Tetragonal Co3Ga2Al from first principles

This crystal was built from Co3Ga2Al (P4/mmm) by rearranging the Al and Ga atoms into a pattern of space group I4/mmm.

VASP relaxed the cell in r2SCAN, with PBE PAW potentials (Al, Co, Ga_d), a 450 eV cutoff, Gaussian smearing of 0.1 eV. A copy was also relaxed with PBEsol (VASP) and the machine-learned potential SevenNet-0.

Computing times, on virtual CPUs of a shared Intel Xeon server
Method | k-points | One run
r2SCAN (VASP) | 8×8×8 | not given
r2SCAN (GPAW) | 8×8×8 | 13 min on 8 CPUs
PBEsol (VASP) | 8×8×8 | not given
MS-B86bl (VASP) | 8×8×8 | not given
SevenNet-0 | n/a | under 1 s on 1 CPU
One run is the wall time to compute the 12-atom cell from scratch, at fixed geometry with those k-points, plus any analysis of its bands, orbitals and charges, which differs between methods.

The properties listed below are for a state with no moment on Co. The density of states is a broadened average over interpolated bands, and can be 20% or more from the value at the Fermi level itself. The k-mesh alone can make changes of about 3% in the density of states, so its trend here is hardly resolved.

Tetragonal, I4/mmm (No. 139), with a = 4.009 Å, c = 17.018 Å
Al 4e (0, 0, 1/3)
Ga 4e (0, 0, 0.1673), 2b (0, 0, 1/2), 2a (0, 0, 0)
Co 8g (0, 1/2, 0.0834), 4d (0, 1/2, 1/4)

Property | Method and value
Formation energy (eV/atom) | r2SCAN gives −0.324, PBEsol gives −0.441, SevenNet-0 gives −0.415
Volume per atom (Å³) | r2SCAN gives 11.40, PBEsol gives 11.37, SevenNet-0 gives 11.85
Bulk modulus (GPa) | SevenNet-0 gives 187
Density of states within 0.4 eV of E_F (states/eV per atom) | r2SCAN gives 0.55, PBEsol gives 0.58

It has no band gap in r2SCAN, and the states at the Fermi level are mainly Co d.

At 0 K, SevenNet-0 finds no imaginary vibration in a supercell of 48 atoms.